Magnetic moments of Dy2Ru9Fe3P7 (P-6)

The starting structure is that of La2Cu9Mn3As7 (P-6), with La replaced by Dy, Mn replaced by Fe, As replaced by P, and Cu replaced by Ru.

Method
VASP relaxed the atoms and the lattice in PBE, with PBE PAW potentials (P, Fe_pv, Ru_pv, Dy_3), a 520 eV cutoff, Gaussian smearing of 0.1 eV and 3×3×7 k-points along the computed cell's own vectors. The spins are collinear and spin–orbit coupling is left out, so no moment has an orbital part. An atom's moment is the part within a sphere round it, so the atoms' moments needn't add up to the cell's. In a test, such moments on V to Ni lay typically 0.2 to 0.4 μB from measured ordered moments. In a test, a search of spin orders like the one below ended with antiparallel spins for three in four known antiferromagnets, and with parallel ones for seven in eight ferromagnets.

Computing times, on virtual CPUs of a shared Intel Xeon server
Method | k-points | Work | Runs | Total CPU time
PBE (VASP) | 3×3×7 | 1 cell of 21 atoms, relaxed | 8 | 3.5 h
A total includes any relaxation, mostly from another method's geometry, and further runs for band edges, spin states, other properties or references, whose cells and meshes can differ.

The 4f electrons of Dy are frozen in the core, as in Dy³⁺, so no computed moment includes theirs. By Hund's rules the free ion has 10 μB, from spin and orbit together, and a crystal's field can lower that. The PBE formation energy is against the pure elements, each relaxed by the same method, and has no fitted corrections. In a test on known compounds, such values lay typically 0.05 eV per atom from measured enthalpies, and over 0.18 in one case of ten. It doesn't show whether the crystal is stable against other compounds.

Structure
The crystal is hexagonal (P-6). Its 21-atom cell in fractional coordinates:
a, b, c = 9.485, 9.485, 3.812 Å; α, β, γ = 90°, 90°, 120°
P 0.6344 0.0823 0
P 0.9177 0.5522 0
P 0.4478 0.3656 0
P 0.7313 0.7798 0.5
P 0.2202 0.9516 0.5
P 0.0484 0.2687 0.5
P 0.3333 0.6667 0
Fe 0.4337 0.8963 0.5
Fe 0.1037 0.5374 0.5
Fe 0.4626 0.5663 0.5
Ru 0.3988 0.0971 0
Ru 0.9029 0.3018 0
Ru 0.6982 0.6012 0
Ru 0.5999 0.8218 0
Ru 0.1782 0.778 0
Ru 0.222 0.4001 0
Ru 0.7735 0.0544 0.5
Ru 0.9456 0.7191 0.5
Ru 0.2809 0.2265 0.5
Dy 0 0 0
Dy 0.6667 0.3333 0.5

Spin moments in μB, without the 4f electrons of Dy, in the same order of atoms:
PBE: −0.01 −0.01 −0.01 −0.02 −0.02 −0.02 −0.02 2.03 2.03 2.03 −0.06 −0.06 −0.06 −0.06 −0.06 −0.06 −0.07 −0.07 −0.07 −0.04 −0.04

Results
Property | Method and value
Net spin moment of the 21-atom cell, without the 4f electrons of Dy | PBE gives 5.06 μB
Formation energy | PBE gives −0.682 eV/atom
Volume | PBE gives 14.15 Å³ per atom

In PBE the state given has parallel spins, and no gap or one of under 0.1 eV. Its spins started with sizes of 3 μB on Fe. The crystal was first relaxed from a start with parallel spins, and one other pattern of signs was then tried at that geometry. The first state is the one given. The other had antiparallel spins that don't cancel, with a net moment of 1.79 μB for this cell, and lay 8 meV per atom of Fe above it. So small a difference leaves the true order open. The relaxation kept the symmetry of the atoms and their starting spins. Any distortions of under 0.02 Å were then averaged out.